HfZr2Se6 (I4/mmm)

HfZr2Se6 was derived from HfZr2O6 (I4/mmm; itself made from ZrO2 by substitution) by replacing O by Se.

We optimised the atoms and lattice with plane-wave PBE in VASP, keeping the symmetry. We then ran SCAN (VASP) on the result. For comparison we relaxed it with the machine-learned potential MACE-MPA-0.

Computing times, on virtual CPUs of a shared server
Method | k-points | One run
PBE (VASP) | 8×8×8 | 3.6 min on 2 CPUs
SCAN (VASP) | 8×8×8 | 6.5 min on 4 CPUs
MACE-MPA-0 | n/a | under 1 s on 1 CPU
One run is the wall time to compute the 9-atom cell from scratch, at fixed geometry with those k-points, plus any analysis of its bands, orbitals and charges, which differs between methods.

A machine-learned potential finds that this structure, once disturbed, distorts and gains at least 273 meV per atom. The density of states is a broadened average over interpolated bands, and can be 20% or more from the value at the Fermi level itself. The orbitals' densities at the program's own Fermi level add up to more than the PBE density of states. Two such values in three are over 10% too low, and some by half.

Method | Formation energy (eV/atom) | Volume per atom (Å³) | Density of states at E_F (states/eV per atom)
PBE | −0.997 | 23.79 | 0.37
MACE-MPA-0 | −1.025 | 23.68 | n/a
SCAN | n/a | n/a | 0.24

It has no band gap in PBE, and the states at the Fermi level are mainly Zr d and Se p.

At 0 K, MACE-MPA-0 finds almost no stiffness against one strain.

The crystal is tetragonal (I4/mmm). Its primitive cell in POSCAR format:
HfZr2Se6
1.0
0 -4.6561 0
-4.6561 0 0
2.3281 -2.3281 -9.8765
Se Zr Hf
6 2 1
Direct
0.4176 0.0824 0.1648
0.25 0.25 0.5
0.75 0.75 0.5
0.5824 0.9176 0.8352
0.0824 0.4176 0.8352
0.9176 0.5824 0.1648
0.3335 0.6665 0.3329
0.6665 0.3335 0.6671
0 0 0